Relaxed structures: BiSbSe3

One point defect at a time was put into a sheet of strained BiSbSe3: Sb-on-Se antisite (next to 3 Sb); Bi-on-Se antisite (next to 3 Bi). The perfect cell has 35 atoms. Its lattice was held, and the atoms relaxed.

A sheet of BiSbSe3, under +1.5% of biaxial strain in its plane, relaxed in PBEsol (GPAW):
35
Lattice="8.2286 7.1262 0 -10.2857 3.5631 0 0 0 19.9349" pbc="T T F"
Se -2.057 1.188 6.568
Se -8.229 4.751 6.568
Se -4.114 4.751 6.568
Se 0 4.751 6.568
Se 4.114 4.751 6.568
Se -2.057 8.314 6.568
Se 2.057 8.314 6.568
Sb -4.114 2.375 8.052
Sb 0 2.375 8.052
Sb -6.171 5.938 8.052
Sb -2.057 5.938 8.052
Sb 2.057 5.938 8.052
Sb 6.171 5.938 8.052
Sb 0 9.502 8.052
Se 0 0 9.87
Se -6.171 3.563 9.87
Se -2.057 3.563 9.87
Se 2.057 3.563 9.87
Se -4.114 7.126 9.87
Se 0 7.126 9.87
Se 4.114 7.126 9.87
Bi -2.057 1.188 11.798
Bi -8.229 4.751 11.798
Bi -4.114 4.751 11.798
Bi 0 4.751 11.798
Bi 4.114 4.751 11.798
Bi -2.057 8.314 11.798
Bi 2.057 8.314 11.798
Se -4.114 2.375 13.367
Se 0 2.375 13.367
Se -6.171 5.938 13.367
Se -2.057 5.938 13.367
Se 2.057 5.938 13.367
Se 6.171 5.938 13.367
Se 0 9.502 13.367

A neutral Sb-on-Se antisite (next to 3 Sb) in a sheet of BiSbSe3, under +1.5% of biaxial strain in its plane, 35-atom cell, spin-polarized, relaxed in PBEsol (GPAW):
35
Lattice="8.2286 7.1262 0 -10.2857 3.5631 0 0 0 19.9349" pbc="T T F"
Sb -8.229 4.751 6.22
Se -2.05 1.194 6.586
Se -0.036 4.729 6.592
Se 4.116 4.741 6.586
Se -4.115 4.793 6.592
Se -2.02 8.294 6.592
Se 2.048 8.317 6.586
Sb 0.022 2.362 7.989
Sb -6.194 5.926 7.989
Sb 0.001 9.527 7.989
Sb -4.137 2.387 8.089
Sb -2.057 5.938 8.115
Sb 2.059 5.913 8.089
Sb 6.193 5.952 8.089
Se 4.114 7.126 9.837
Se 0.01 0.016 9.86
Se 2.066 3.547 9.86
Se -6.19 3.564 9.86
Se -2.129 3.588 9.917
Se 0.014 7.051 9.917
Se -4.056 7.176 9.917
Bi -2.042 1.176 11.823
Bi -0.003 4.749 11.787
Bi 4.096 4.743 11.823
Bi -8.229 4.751 11.837
Bi -4.115 4.754 11.787
Bi -2.054 8.313 11.787
Bi 2.06 8.333 11.823
Se -0.014 2.323 13.39
Se -4.094 2.384 13.375
Se -2.057 5.938 13.353
Se 6.169 5.917 13.375
Se -6.21 5.977 13.39
Se 2.039 5.952 13.375
Se 0.053 9.516 13.39

A neutral Bi-on-Se antisite (next to 3 Bi) in a sheet of BiSbSe3, under +1.5% of biaxial strain in its plane, 35-atom cell, spin-polarized, relaxed in PBEsol (GPAW):
35
Lattice="8.2286 7.1262 0 -10.2857 3.5631 0 0 0 19.9349" pbc="T T F"
Se -1.96 1.126 6.548
Se -0.102 4.697 6.548
Se -8.224 4.866 6.548
Se -4.163 4.782 6.563
Se 4.165 4.777 6.563
Se -2.06 8.256 6.563
Se 2.057 8.314 6.559
Sb 0 2.375 8.014
Sb -2.069 5.894 8.045
Sb -6.204 5.971 8.045
Sb 6.216 5.951 8.045
Sb -4.154 2.405 8.06
Sb 2.103 5.958 8.06
Sb -0.006 9.452 8.06
Se -6.103 3.529 9.794
Se 4.051 7.084 9.794
Se -0.005 7.203 9.794
Se -2.078 3.539 9.864
Se -10.255 3.558 9.864
Se 2.046 3.593 9.864
Se -4.114 7.126 9.89
Bi -2.033 1.191 11.843
Bi -0.009 4.728 11.843
Bi 4.104 4.731 11.769
Bi -8.244 4.77 11.843
Bi -4.091 4.752 11.769
Bi -2.069 8.333 11.769
Bi 2.057 8.314 11.766
Se -4.115 2.352 13.343
Se 2.037 5.951 13.343
Se 0.021 9.513 13.343
Se -6.159 5.936 13.355
Se 6.163 5.928 13.355
Se -2.062 5.951 13.355
Bi 0 2.375 13.804
